Relaxed structures: AlN

In AlN, one Al atom in 32 was replaced by Sc, Ga or In. All runs used one cell of 64 atoms, in which the atoms and the lattice relaxed.

AlN (P42/mnm), relaxed in BEEF-vdW (VASP):
{"group": "P4_2/mnm", "cell": {"a": 5.329, "c": 3.122}, "sites": [["Al", "4g", 0.1768, 0.1768, 0.5], ["N", "4f", 0.1847, 0.8153, 0.5]]}

Sc substituting for Al in AlN (P42/mnm), 1 in 32, relaxed in HSE06 (our DFT code):
{"group": "Fmm2", "cell": {"a": 12.442, "b": 14.954, "c": 15.012}, "sites": [["Al", "4a", 0, 0, 0.4131], ["Al", "4a", 0, 0, 0.5884], ["Al", "4a", 0, 0, 0.9079], ["Al", "8b", 0.25, 0.25, 0.1612], ["Al", "8b", 0.25, 0.25, 0.3379], ["Al", "8c", 0, 0.2493, 0.3381], ["Al", "8c", 0, 0.2494, 0.1611], ["Al", "8d", 0.2469, 0, 0.5892], ["Al", "8d", 0.2491, 0, 0.9124], ["Al", "16e", 0.1247, 0.0886, 0.7494], ["Al", "16e", 0.1251, 0.1609, 0.5001], ["Al", "16e", 0.1256, 0.1631, 0.9977], ["Al", "16e", 0.1277, 0.0885, 0.2533], ["N", "8c", 0, 0.0924, 0.5007], ["N", "8c", 0, 0.0962, 0.9918], ["N", "8c", 0, 0.1558, 0.249], ["N", "8c", 0, 0.1585, 0.7499], ["N", "8d", 0.1227, 0, 0.6576], ["N", "8d", 0.125, 0, 0.3454], ["N", "8d", 0.126, 0, 0.8411], ["N", "8d", 0.1364, 0, 0.1643], ["N", "16e", 0.125, 0.2499, 0.0918], ["N", "16e", 0.1255, 0.2476, 0.4068], ["N", "16e", 0.2487, 0.1583, 0.7503], ["N", "16e", 0.2494, 0.0924, 0.0005], ["Sc", "4a", 0, 0, 0.0917]]}

Sc substituting for Al in AlN (P42/mnm), 1 in 32, relaxed in PBEsol (our DFT code):
{"group": "Fmm2", "cell": {"a": 12.486, "b": 14.99, "c": 15.043}, "sites": [["Al", "4a", 0, 0, 0.4129], ["Al", "4a", 0, 0, 0.5885], ["Al", "4a", 0, 0, 0.9079], ["Al", "8b", 0.25, 0.25, 0.1611], ["Al", "8b", 0.25, 0.25, 0.3381], ["Al", "8c", 0, 0.2494, 0.161], ["Al", "8c", 0, 0.2494, 0.3383], ["Al", "8d", 0.247, 0, 0.5892], ["Al", "8d", 0.2491, 0, 0.9122], ["Al", "16e", 0.1247, 0.0887, 0.7494], ["Al", "16e", 0.125, 0.1608, 0.5001], ["Al", "16e", 0.1257, 0.1628, 0.9979], ["Al", "16e", 0.1274, 0.0887, 0.2532], ["N", "8c", 0, 0.0924, 0.5007], ["N", "8c", 0, 0.096, 0.9921], ["N", "8c", 0, 0.1559, 0.2491], ["N", "8c", 0, 0.1584, 0.7499], ["N", "8d", 0.1229, 0, 0.6576], ["N", "8d", 0.125, 0, 0.3452], ["N", "8d", 0.126, 0, 0.8412], ["N", "8d", 0.1359, 0, 0.164], ["N", "16e", 0.125, 0.2499, 0.0918], ["N", "16e", 0.1254, 0.2478, 0.4068], ["N", "16e", 0.2488, 0.1583, 0.7502], ["N", "16e", 0.2495, 0.0924, 0.0004], ["Sc", "4a", 0, 0, 0.0916]]}

Sc substituting for Al in AlN (P42/mnm), 1 in 32, relaxed in r2SCAN (our DFT code):
{"group": "Fmm2", "cell": {"a": 12.452, "b": 14.967, "c": 15.025}, "sites": [["Al", "4a", 0, 0, 0.4132], ["Al", "4a", 0, 0, 0.5884], ["Al", "4a", 0, 0, 0.908], ["Al", "8b", 0.25, 0.25, 0.1613], ["Al", "8b", 0.25, 0.25, 0.3379], ["Al", "8c", 0, 0.2493, 0.3381], ["Al", "8c", 0, 0.2494, 0.1611], ["Al", "8d", 0.2468, 0, 0.5891], ["Al", "8d", 0.2491, 0, 0.9125], ["Al", "16e", 0.1247, 0.0886, 0.7494], ["Al", "16e", 0.125, 0.161, 0.5001], ["Al", "16e", 0.1256, 0.1631, 0.9978], ["Al", "16e", 0.1276, 0.0885, 0.2533], ["N", "8c", 0, 0.0925, 0.5007], ["N", "8c", 0, 0.0963, 0.9916], ["N", "8c", 0, 0.1557, 0.249], ["N", "8c", 0, 0.1584, 0.7498], ["N", "8d", 0.1227, 0, 0.6575], ["N", "8d", 0.125, 0, 0.3454], ["N", "8d", 0.126, 0, 0.8412], ["N", "8d", 0.1366, 0, 0.1643], ["N", "16e", 0.125, 0.2498, 0.0919], ["N", "16e", 0.1255, 0.2477, 0.4067], ["N", "16e", 0.2487, 0.1582, 0.7503], ["N", "16e", 0.2495, 0.0924, 0.0004], ["Sc", "4a", 0, 0, 0.0918]]}

Sc substituting for Al in AlN (P42/mnm), 1 in 32, relaxed in BEEF-vdW (VASP):
{"group": "Fmm2", "cell": {"a": 12.541, "b": 15.091, "c": 15.147}, "sites": [["Al", "4a", 0, 0, 0.4131], ["Al", "4a", 0, 0, 0.5884], ["Al", "4a", 0, 0, 0.9079], ["Al", "8b", 0.25, 0.25, 0.1613], ["Al", "8b", 0.25, 0.25, 0.338], ["Al", "8c", 0, 0.2494, 0.1612], ["Al", "8c", 0, 0.2494, 0.3382], ["Al", "8d", 0.2469, 0, 0.5892], ["Al", "8d", 0.2492, 0, 0.9124], ["Al", "16e", 0.1247, 0.0886, 0.7494], ["Al", "16e", 0.125, 0.161, 0.5001], ["Al", "16e", 0.1257, 0.163, 0.9978], ["Al", "16e", 0.1275, 0.0885, 0.2532], ["N", "8c", 0, 0.0924, 0.5007], ["N", "8c", 0, 0.0963, 0.9916], ["N", "8c", 0, 0.1559, 0.2492], ["N", "8c", 0, 0.1585, 0.7499], ["N", "8d", 0.1228, 0, 0.6576], ["N", "8d", 0.125, 0, 0.3453], ["N", "8d", 0.126, 0, 0.8411], ["N", "8d", 0.1363, 0, 0.1642], ["N", "16e", 0.125, 0.2498, 0.0918], ["N", "16e", 0.1255, 0.2478, 0.4068], ["N", "16e", 0.2488, 0.1583, 0.7503], ["N", "16e", 0.2495, 0.0923, 0.0004], ["Sc", "4a", 0, 0, 0.0914]]}

Sc substituting for Al in AlN (P42/mnm), 1 in 32, relaxed in r2SCAN+rVV10 (our DFT code):
{"group": "Fmm2", "cell": {"a": 12.447, "b": 14.943, "c": 15.001}, "sites": [["Al", "4a", 0, 0, 0.4131], ["Al", "4a", 0, 0, 0.5884], ["Al", "4a", 0, 0, 0.9079], ["Al", "8b", 0.25, 0.25, 0.1613], ["Al", "8b", 0.25, 0.25, 0.338], ["Al", "8c", 0, 0.2493, 0.3381], ["Al", "8c", 0, 0.2494, 0.1611], ["Al", "8d", 0.2468, 0, 0.5891], ["Al", "8d", 0.2491, 0, 0.9124], ["Al", "16e", 0.1247, 0.0886, 0.7493], ["Al", "16e", 0.125, 0.1609, 0.5001], ["Al", "16e", 0.1256, 0.163, 0.9978], ["Al", "16e", 0.1276, 0.0886, 0.2533], ["N", "8c", 0, 0.0925, 0.5007], ["N", "8c", 0, 0.0963, 0.9916], ["N", "8c", 0, 0.1556, 0.249], ["N", "8c", 0, 0.1584, 0.7498], ["N", "8d", 0.1227, 0, 0.6574], ["N", "8d", 0.125, 0, 0.3455], ["N", "8d", 0.126, 0, 0.8412], ["N", "8d", 0.1367, 0, 0.1643], ["N", "16e", 0.125, 0.2498, 0.0919], ["N", "16e", 0.1255, 0.2477, 0.4067], ["N", "16e", 0.2487, 0.1582, 0.7503], ["N", "16e", 0.2495, 0.0925, 0.0004], ["Sc", "4a", 0, 0, 0.0919]]}

Ga substituting for Al in AlN (P42/mnm), 1 in 32, relaxed in HSE06 (our DFT code):
{"group": "Fmm2", "cell": {"a": 12.4, "b": 14.945, "c": 14.963}, "sites": [["Al", "4a", 0, 0, 0.412], ["Al", "4a", 0, 0, 0.5885], ["Al", "4a", 0, 0, 0.9105], ["Al", "8b", 0.25, 0.25, 0.1616], ["Al", "8b", 0.25, 0.25, 0.3383], ["Al", "8c", 0, 0.2498, 0.1616], ["Al", "8c", 0, 0.2499, 0.3385], ["Al", "8d", 0.2492, 0, 0.5884], ["Al", "8d", 0.2497, 0, 0.9117], ["Al", "16e", 0.1249, 0.0885, 0.7498], ["Al", "16e", 0.125, 0.1614, 0.5001], ["Al", "16e", 0.1254, 0.1621, 0.9994], ["Al", "16e", 0.1254, 0.0886, 0.251], ["Ga", "4a", 0, 0, 0.0893], ["N", "8c", 0, 0.0923, 0.5003], ["N", "8c", 0, 0.094, 0.9966], ["N", "8c", 0, 0.1574, 0.2501], ["N", "8c", 0, 0.1578, 0.75], ["N", "8d", 0.1246, 0, 0.6576], ["N", "8d", 0.125, 0, 0.3431], ["N", "8d", 0.1253, 0, 0.8419], ["N", "8d", 0.1282, 0, 0.1595], ["N", "16e", 0.125, 0.2499, 0.0923], ["N", "16e", 0.1252, 0.2493, 0.4075], ["N", "16e", 0.2497, 0.1578, 0.7501], ["N", "16e", 0.2499, 0.0923, 0.0001]]}

Ga substituting for Al in AlN (P42/mnm), 1 in 32, relaxed in PBEsol (our DFT code):
{"group": "Fmm2", "cell": {"a": 12.445, "b": 14.982, "c": 14.999}, "sites": [["Al", "4a", 0, 0, 0.4119], ["Al", "4a", 0, 0, 0.5886], ["Al", "4a", 0, 0, 0.9104], ["Al", "8b", 0.25, 0.25, 0.1615], ["Al", "8b", 0.25, 0.25, 0.3385], ["Al", "8c", 0, 0.2498, 0.1614], ["Al", "8c", 0, 0.25, 0.3386], ["Al", "8d", 0.2493, 0, 0.5885], ["Al", "8d", 0.2497, 0, 0.9115], ["Al", "16e", 0.125, 0.0886, 0.7499], ["Al", "16e", 0.125, 0.1613, 0.5001], ["Al", "16e", 0.1254, 0.0888, 0.2509], ["Al", "16e", 0.1254, 0.1619, 0.9995], ["Ga", "4a", 0, 0, 0.0893], ["N", "8c", 0, 0.0923, 0.5003], ["N", "8c", 0, 0.0939, 0.9967], ["N", "8c", 0, 0.1575, 0.2501], ["N", "8c", 0, 0.1578, 0.75], ["N", "8d", 0.1247, 0, 0.6576], ["N", "8d", 0.125, 0, 0.343], ["N", "8d", 0.1253, 0, 0.8419], ["N", "8d", 0.128, 0, 0.1594], ["N", "16e", 0.125, 0.25, 0.0923], ["N", "16e", 0.1252, 0.2494, 0.4075], ["N", "16e", 0.2498, 0.1578, 0.7501], ["N", "16e", 0.2499, 0.0923, 0.0001]]}

Ga substituting for Al in AlN (P42/mnm), 1 in 32, relaxed in r2SCAN (our DFT code):
{"group": "Fmm2", "cell": {"a": 12.409, "b": 14.958, "c": 14.976}, "sites": [["Al", "4a", 0, 0, 0.4121], ["Al", "4a", 0, 0, 0.5885], ["Al", "4a", 0, 0, 0.9106], ["Al", "8b", 0.25, 0.25, 0.1616], ["Al", "8b", 0.25, 0.25, 0.3383], ["Al", "8c", 0, 0.2498, 0.1616], ["Al", "8c", 0, 0.2499, 0.3384], ["Al", "8d", 0.2492, 0, 0.5883], ["Al", "8d", 0.2497, 0, 0.9117], ["Al", "16e", 0.125, 0.0884, 0.7498], ["Al", "16e", 0.125, 0.1614, 0.5001], ["Al", "16e", 0.1254, 0.1621, 0.9995], ["Al", "16e", 0.1254, 0.0886, 0.251], ["Ga", "4a", 0, 0, 0.0893], ["N", "8c", 0, 0.0924, 0.5003], ["N", "8c", 0, 0.0941, 0.9966], ["N", "8c", 0, 0.1573, 0.2501], ["N", "8c", 0, 0.1578, 0.75], ["N", "8d", 0.1246, 0, 0.6575], ["N", "8d", 0.125, 0, 0.3432], ["N", "8d", 0.1253, 0, 0.8419], ["N", "8d", 0.1282, 0, 0.1595], ["N", "16e", 0.125, 0.2499, 0.0924], ["N", "16e", 0.1252, 0.2494, 0.4074], ["N", "16e", 0.2497, 0.1577, 0.7501], ["N", "16e", 0.2499, 0.0924, 0.0001]]}

Ga substituting for Al in AlN (P42/mnm), 1 in 32, relaxed in BEEF-vdW (VASP):
{"group": "Fmm2", "cell": {"a": 12.501, "b": 15.082, "c": 15.103}, "sites": [["Al", "4a", 0, 0, 0.4121], ["Al", "4a", 0, 0, 0.5885], ["Al", "4a", 0, 0, 0.9104], ["Al", "8b", 0.25, 0.25, 0.1616], ["Al", "8b", 0.25, 0.25, 0.3383], ["Al", "8c", 0, 0.2498, 0.1616], ["Al", "8c", 0, 0.25, 0.3385], ["Al", "8d", 0.249, 0, 0.5883], ["Al", "8d", 0.2497, 0, 0.9117], ["Al", "16e", 0.1249, 0.0885, 0.7498], ["Al", "16e", 0.125, 0.1614, 0.5001], ["Al", "16e", 0.1255, 0.1621, 0.9994], ["Al", "16e", 0.1255, 0.0887, 0.2511], ["Ga", "4a", 0, 0, 0.0894], ["N", "8c", 0, 0.0923, 0.5003], ["N", "8c", 0, 0.0943, 0.996], ["N", "8c", 0, 0.1574, 0.2501], ["N", "8c", 0, 0.1578, 0.75], ["N", "8d", 0.1245, 0, 0.6576], ["N", "8d", 0.125, 0, 0.3432], ["N", "8d", 0.1254, 0, 0.8418], ["N", "8d", 0.1288, 0, 0.1599], ["N", "16e", 0.125, 0.2499, 0.0923], ["N", "16e", 0.1252, 0.2493, 0.4075], ["N", "16e", 0.2497, 0.1578, 0.7501], ["N", "16e", 0.2499, 0.0923, 0.0001]]}

Ga substituting for Al in AlN (P42/mnm), 1 in 32, relaxed in r2SCAN+rVV10 (our DFT code):
{"group": "Fmm2", "cell": {"a": 12.404, "b": 14.934, "c": 14.952}, "sites": [["Al", "4a", 0, 0, 0.412], ["Al", "4a", 0, 0, 0.5885], ["Al", "4a", 0, 0, 0.9105], ["Al", "8b", 0.25, 0.25, 0.1616], ["Al", "8b", 0.25, 0.25, 0.3384], ["Al", "8c", 0, 0.2498, 0.1616], ["Al", "8c", 0, 0.2499, 0.3385], ["Al", "8d", 0.2492, 0, 0.5883], ["Al", "8d", 0.2497, 0, 0.9117], ["Al", "16e", 0.125, 0.0885, 0.7498], ["Al", "16e", 0.125, 0.1614, 0.5001], ["Al", "16e", 0.1254, 0.162, 0.9995], ["Al", "16e", 0.1254, 0.0886, 0.251], ["Ga", "4a", 0, 0, 0.0893], ["N", "8c", 0, 0.0925, 0.5003], ["N", "8c", 0, 0.0941, 0.9966], ["N", "8c", 0, 0.1573, 0.2501], ["N", "8c", 0, 0.1577, 0.75], ["N", "8d", 0.1246, 0, 0.6575], ["N", "8d", 0.125, 0, 0.3432], ["N", "8d", 0.1253, 0, 0.842], ["N", "8d", 0.1282, 0, 0.1594], ["N", "16e", 0.125, 0.2499, 0.0924], ["N", "16e", 0.1252, 0.2494, 0.4074], ["N", "16e", 0.2497, 0.1577, 0.7501], ["N", "16e", 0.2499, 0.0924, 0.0001]]}

In substituting for Al in AlN (P42/mnm), 1 in 32, relaxed in HSE06 (our DFT code):
{"group": "Fmm2", "cell": {"a": 12.441, "b": 14.965, "c": 15.042}, "sites": [["Al", "4a", 0, 0, 0.4135], ["Al", "4a", 0, 0, 0.5885], ["Al", "4a", 0, 0, 0.9066], ["Al", "8b", 0.25, 0.25, 0.1613], ["Al", "8b", 0.25, 0.25, 0.3379], ["Al", "8c", 0, 0.2492, 0.1614], ["Al", "8c", 0, 0.2494, 0.3384], ["Al", "8d", 0.2464, 0, 0.589], ["Al", "8d", 0.2488, 0, 0.9125], ["Al", "16e", 0.1247, 0.0886, 0.7492], ["Al", "16e", 0.1251, 0.1608, 0.5003], ["Al", "16e", 0.1259, 0.1635, 0.9973], ["Al", "16e", 0.1276, 0.0889, 0.2542], ["In", "4a", 0, 0, 0.0919], ["N", "8c", 0, 0.0924, 0.501], ["N", "8c", 0, 0.098, 0.9878], ["N", "8c", 0, 0.156, 0.2498], ["N", "8c", 0, 0.1585, 0.7499], ["N", "8d", 0.1227, 0, 0.6575], ["N", "8d", 0.125, 0, 0.3459], ["N", "8d", 0.1265, 0, 0.8405], ["N", "8d", 0.1389, 0, 0.1659], ["N", "16e", 0.1249, 0.2497, 0.0918], ["N", "16e", 0.1257, 0.2471, 0.4068], ["N", "16e", 0.2486, 0.1584, 0.7504], ["N", "16e", 0.2492, 0.0923, 0.0006]]}

In substituting for Al in AlN (P42/mnm), 1 in 32, relaxed in PBEsol (our DFT code):
{"group": "Fmm2", "cell": {"a": 12.486, "b": 15.002, "c": 15.079}, "sites": [["Al", "4a", 0, 0, 0.4134], ["Al", "4a", 0, 0, 0.5887], ["Al", "4a", 0, 0, 0.9065], ["Al", "8b", 0.25, 0.25, 0.1612], ["Al", "8b", 0.25, 0.25, 0.338], ["Al", "8c", 0, 0.2492, 0.1613], ["Al", "8c", 0, 0.2495, 0.3386], ["Al", "8d", 0.2465, 0, 0.589], ["Al", "8d", 0.2488, 0, 0.9123], ["Al", "16e", 0.1247, 0.0888, 0.7492], ["Al", "16e", 0.1251, 0.1607, 0.5003], ["Al", "16e", 0.1259, 0.1634, 0.9974], ["Al", "16e", 0.1275, 0.0891, 0.2542], ["In", "4a", 0, 0, 0.0919], ["N", "8c", 0, 0.0923, 0.501], ["N", "8c", 0, 0.098, 0.9876], ["N", "8c", 0, 0.1562, 0.2499], ["N", "8c", 0, 0.1585, 0.7499], ["N", "8d", 0.1228, 0, 0.6575], ["N", "8d", 0.125, 0, 0.3458], ["N", "8d", 0.1265, 0, 0.8405], ["N", "8d", 0.1388, 0, 0.1659], ["N", "16e", 0.1249, 0.2497, 0.0918], ["N", "16e", 0.1257, 0.2471, 0.4069], ["N", "16e", 0.2486, 0.1585, 0.7503], ["N", "16e", 0.2493, 0.0923, 0.0006]]}

In substituting for Al in AlN (P42/mnm), 1 in 32, relaxed in r2SCAN (our DFT code):
{"group": "Fmm2", "cell": {"a": 12.452, "b": 14.979, "c": 15.057}, "sites": [["Al", "4a", 0, 0, 0.4136], ["Al", "4a", 0, 0, 0.5885], ["Al", "4a", 0, 0, 0.9067], ["Al", "8b", 0.25, 0.25, 0.1614], ["Al", "8b", 0.25, 0.25, 0.3378], ["Al", "8c", 0, 0.2492, 0.1614], ["Al", "8c", 0, 0.2494, 0.3383], ["Al", "8d", 0.2463, 0, 0.5889], ["Al", "8d", 0.2488, 0, 0.9125], ["Al", "16e", 0.1247, 0.0886, 0.7492], ["Al", "16e", 0.1251, 0.1609, 0.5003], ["Al", "16e", 0.1259, 0.1635, 0.9973], ["Al", "16e", 0.1277, 0.0889, 0.2542], ["In", "4a", 0, 0, 0.092], ["N", "8c", 0, 0.0924, 0.501], ["N", "8c", 0, 0.0981, 0.9875], ["N", "8c", 0, 0.156, 0.2498], ["N", "8c", 0, 0.1585, 0.7499], ["N", "8d", 0.1227, 0, 0.6575], ["N", "8d", 0.125, 0, 0.3459], ["N", "8d", 0.1264, 0, 0.8406], ["N", "8d", 0.1393, 0, 0.166], ["N", "16e", 0.1249, 0.2497, 0.0919], ["N", "16e", 0.1257, 0.2471, 0.4068], ["N", "16e", 0.2486, 0.1584, 0.7504], ["N", "16e", 0.2493, 0.0923, 0.0006]]}

In substituting for Al in AlN (P42/mnm), 1 in 32, relaxed in BEEF-vdW (VASP):
{"group": "Fmm2", "cell": {"a": 12.544, "b": 15.104, "c": 15.183}, "sites": [["Al", "4a", 0, 0, 0.4136], ["Al", "4a", 0, 0, 0.5885], ["Al", "4a", 0, 0, 0.9065], ["Al", "8b", 0.25, 0.25, 0.1614], ["Al", "8b", 0.25, 0.25, 0.3379], ["Al", "8c", 0, 0.2492, 0.1614], ["Al", "8c", 0, 0.2495, 0.3384], ["Al", "8d", 0.2462, 0, 0.5889], ["Al", "8d", 0.2489, 0, 0.9125], ["Al", "16e", 0.1247, 0.0886, 0.7492], ["Al", "16e", 0.125, 0.1608, 0.5003], ["Al", "16e", 0.126, 0.1635, 0.9973], ["Al", "16e", 0.1276, 0.089, 0.2543], ["In", "4a", 0, 0, 0.092], ["N", "8c", 0, 0.0923, 0.501], ["N", "8c", 0, 0.0983, 0.987], ["N", "8c", 0, 0.1561, 0.2499], ["N", "8c", 0, 0.1585, 0.7499], ["N", "8d", 0.1226, 0, 0.6575], ["N", "8d", 0.125, 0, 0.3459], ["N", "8d", 0.1265, 0, 0.8405], ["N", "8d", 0.1397, 0, 0.1663], ["N", "16e", 0.1249, 0.2496, 0.0918], ["N", "16e", 0.1257, 0.2471, 0.4068], ["N", "16e", 0.2486, 0.1585, 0.7504], ["N", "16e", 0.2493, 0.0923, 0.0006]]}

In substituting for Al in AlN (P42/mnm), 1 in 32, relaxed in r2SCAN+rVV10 (our DFT code):
{"group": "Fmm2", "cell": {"a": 12.447, "b": 14.955, "c": 15.033}, "sites": [["Al", "4a", 0, 0, 0.4135], ["Al", "4a", 0, 0, 0.5885], ["Al", "4a", 0, 0, 0.9066], ["Al", "8b", 0.25, 0.25, 0.1613], ["Al", "8b", 0.25, 0.25, 0.3379], ["Al", "8c", 0, 0.2492, 0.1614], ["Al", "8c", 0, 0.2494, 0.3384], ["Al", "8d", 0.2463, 0, 0.5889], ["Al", "8d", 0.2488, 0, 0.9125], ["Al", "16e", 0.1247, 0.0886, 0.7492], ["Al", "16e", 0.1251, 0.1608, 0.5003], ["Al", "16e", 0.1259, 0.1635, 0.9973], ["Al", "16e", 0.1276, 0.0889, 0.2542], ["In", "4a", 0, 0, 0.0921], ["N", "8c", 0, 0.0925, 0.501], ["N", "8c", 0, 0.0982, 0.9875], ["N", "8c", 0, 0.1559, 0.2498], ["N", "8c", 0, 0.1584, 0.7499], ["N", "8d", 0.1227, 0, 0.6574], ["N", "8d", 0.125, 0, 0.346], ["N", "8d", 0.1264, 0, 0.8406], ["N", "8d", 0.1393, 0, 0.1659], ["N", "16e", 0.1249, 0.2496, 0.0919], ["N", "16e", 0.1257, 0.2471, 0.4067], ["N", "16e", 0.2486, 0.1583, 0.7504], ["N", "16e", 0.2493, 0.0924, 0.0006]]}
